Ag2PbSi (P63/mmc)

This crystal was derived from Mg2PbSi (P63/mmc; itself made from Mg2PtSi by substitution) by replacing Mg by Ag.

How was it computed?
The geometry is from PBEsol (our DFT code, 420 eV cutoff) under symmetry constraints. Values from the machine-learned potential MACE-MPA-0 and r2SCAN (our DFT code) follow a separate relaxation.

Computing times, on virtual CPUs of a shared Intel Xeon (Granite Rapids) server
Method | k-points | One run
PBEsol (our DFT code) | 9×9×4 | 61 s on 1 CPU
r2SCAN (our DFT code) | 9×9×4 | 35 s on 1 CPU
MACE-MPA-0 | n/a | under 1 s on 1 CPU
One run is the wall time to compute the 8-atom cell from scratch, at fixed geometry with those k-points, plus any analysis of its bands, orbitals and charges, which differs between methods.

A machine-learned potential finds that this structure, once disturbed, distorts and gains at least 283 meV per atom. The density of states is a broadened average over interpolated bands, and can be 20% or more from the value at the Fermi level itself. PBEsol: This metal's phonons change too much with the k-mesh or smearing to give.

Where are the atoms?
data_Ag2PbSi
_symmetry_space_group_name_H-M 'P63/mmc'
_symmetry_Int_Tables_number 194
_cell_length_a 4.837
_cell_length_b 4.837
_cell_length_c 8.501
_cell_angle_alpha 90
_cell_angle_beta 90
_cell_angle_gamma 120
loop_
_atom_site_label
_atom_site_fract_x
_atom_site_fract_y
_atom_site_fract_z
Ag1 0.6667 0.3333 0.0846
Si1 0 0 0.25
Pb1 0.3333 0.6667 0.25

What does the calculation predict?
Property | Method and value
Formation energy (eV/atom) | PBEsol gives 0.533, MACE-MPA-0 gives 0.532, r2SCAN gives 0.579
Volume per atom (Å³) | PBEsol gives 21.53, MACE-MPA-0 gives 23.01, r2SCAN gives 22.42
Density of states at E_F (states/eV per atom) | PBEsol gives 0.34, r2SCAN gives 0.32

It has no band gap in PBEsol. Local-orbital PBE in the program CP2K has no result, as its relaxation didn't settle in 14 steps.

What is known of its stability?
At 0 K, PBEsol finds it unstable, with imaginary vibration at the zone centre (down to 125i cm⁻¹). In PBEsol it is unstable against its elements.